Relaxed structures: GeSi9

In GeSi9, every Ge atom was replaced by C or Sn. Each began in the structure of GeSi9, and the atoms and the lattice relaxed within its symmetry.

GeSi9 (I-4m2), relaxed in PBE:
{"group": "I-4m2", "cell": {"a": 3.886, "c": 27.466}, "sites": [["Ge", "2a", 0, 0, 0], ["Si", "2c", 0, 0.5, 0.25], ["Si", "4e", 0, 0, 0.2004], ["Si", "4e", 0, 0, 0.3989], ["Si", "4f", 0, 0.5, 0.0518], ["Si", "4f", 0, 0.5, 0.6508]]}

CSi9 (I-4m2), relaxed in PBE:
{"group": "I-4m2", "cell": {"a": 3.71, "c": 26.408}, "sites": [["C", "2a", 0, 0, 0], ["Si", "2c", 0, 0.5, 0.25], ["Si", "4e", 0, 0, 0.1967], ["Si", "4e", 0, 0, 0.4097], ["Si", "4f", 0, 0.5, 0.0371], ["Si", "4f", 0, 0.5, 0.6433]]}

SnSi9 (I-4m2), relaxed in PBE:
{"group": "I-4m2", "cell": {"a": 3.943, "c": 28.021}, "sites": [["Si", "2c", 0, 0.5, 0.25], ["Si", "4e", 0, 0, 0.2019], ["Si", "4e", 0, 0, 0.3944], ["Si", "4f", 0, 0.5, 0.0582], ["Si", "4f", 0, 0.5, 0.6538], ["Sn", "2a", 0, 0, 0]]}

SnSi9 (I-4m2), held on the lattice of GeSi9, relaxed in PBE:
{"group": "I-4m2", "cell": {"a": 3.887, "c": 27.454}, "sites": [["Si", "2c", 0, 0.5, 0.25], ["Si", "4e", 0, 0, 0.2019], ["Si", "4e", 0, 0, 0.3943], ["Si", "4f", 0, 0.5, 0.0584], ["Si", "4f", 0, 0.5, 0.6539], ["Sn", "2a", 0, 0, 0]]}
